Relaxed structures: GeSb2S4

The crystal structure of GeSb2S4 was changed from I-4m2 to R-3m or R3m. The composition was held, and the atoms and the lattice relaxed within each structure's symmetry.

GeSb2S4 (R-3m), unstable to distortion according to a learned potential, relaxed in rev-vdW-DF2 (VASP):
{"group": "R-3m", "cell": {"a": 3.484, "c": 44.645}, "sites": [["Ge", "3a", 0, 0, 0], ["S", "6c", 0, 0, 0.3021], ["S", "6c", 0, 0, 0.4261], ["Sb", "6c", 0, 0, 0.1307]]}
